Relaxed structures: SnPbSi4Ge6

One point defect at a time was put into SnPbSi4Ge6: Ge vacancy (site 6 of 6); Pb interstitial. The perfect cell has 24 atoms. Its lattice was held, and the atoms relaxed.

SnPbSi4Ge6 (Pm), relaxed in PBE (VASP):
{"group": "Pm", "cell": {"a": 5.848, "b": 4.122, "c": 12.345, "beta": 90.0}, "sites": [["Ge", "1a", 0.7262, 0, 0.5668], ["Ge", "1a", 0.739, 0, 0.9282], ["Ge", "1a", 0.9974, 0, 0.0881], ["Ge", "1b", 0.2277, 0.5, 0.4276], ["Ge", "1b", 0.2402, 0.5, 0.0774], ["Ge", "1b", 0.4972, 0.5, 0.9157], ["Pb", "1a", 0.0055, 0, 0.7459], ["Si", "1a", 0.7777, 0, 0.255], ["Si", "1a", 0.9951, 0, 0.4165], ["Si", "1b", 0.2916, 0.5, 0.7449], ["Si", "1b", 0.4951, 0.5, 0.5797], ["Sn", "1b", 0.5073, 0.5, 0.2542]]}

A neutral Ge vacancy (site 6 of 6) in SnPbSi4Ge6 (Pm), 24-atom cell, relaxed in PBE (VASP):
23
Lattice="-4.1217 -0.0002 -5.8477 4.1217 -0.0002 -5.8477 0 -12.3453 -0.0004" pbc="T T T"
Pb 0.008 -9.235 -11.664
Ge 0.112 -1.213 -11.53
Ge 2.061 -11.486 -8.694
Ge -2.061 -11.359 -8.73
Sn -2.061 -3.151 -8.682
Ge 0.008 -7.002 -7.475
Ge -0.04 -11.589 -7.26
Si 0.114 -3.083 -7.228
Si 0.039 -5.099 -5.952
Pb -0.008 -9.235 -5.816
Ge -0.112 -1.213 -5.683
Ge -2.061 -5.112 -4.588
Ge 2.061 -5.263 -4.538
Ge 2.061 -0.996 -4.427
Si -2.061 -9.266 -4.054
Si 2.061 -9.242 -4.106
Sn -2.061 -2.622 -3.26
Si 2.061 -7.16 -2.98
Si -2.061 -7.093 -3.02
Ge -0.008 -7.002 -1.627
Ge 0.04 -11.589 -1.412
Si -0.114 -3.083 -1.381
Si -0.039 -5.099 -0.105

A neutral Pb interstitial in SnPbSi4Ge6 (Pm), 24-atom cell, relaxed in PBE (VASP):
25
Lattice="-4.1217 -0.0002 -5.8477 4.1217 -0.0002 -5.8477 0 -12.3453 -0.0004" pbc="T T T"
Pb -0.134 -8.852 -11.229
Ge -1.997 -11.355 -8.837
Si -1.922 -6.709 -8.598
Sn -1.974 -3.098 -8.593
Ge 0.194 -11.539 -7.375
Ge 0.187 -6.868 -7.31
Si 0.115 -3.149 -7.119
Pb -1.242 -9.194 -6.715
Si 0.083 -5.043 -5.769
Ge 0.09 -1.149 -5.831
Ge -4.003 -0.976 -5.784
Si -4.016 -4.943 -5.718
Si 1.952 -10.877 -5.595
Ge 2.138 -5.075 -4.48
Ge -1.951 -5.166 -4.396
Ge 2.149 -1.054 -4.424
Ge -1.929 -0.884 -4.39
Pb 0.987 -8.792 -4.116
Si -1.844 -9.064 -3.942
Ge -1.849 -11.251 -2.878
Si -1.9 -7 -2.795
Sn -1.92 -3.033 -2.791
Ge 0.129 -6.757 -1.43
Ge 0.117 -11.237 -1.315
Si 0.113 -3.015 -1.191
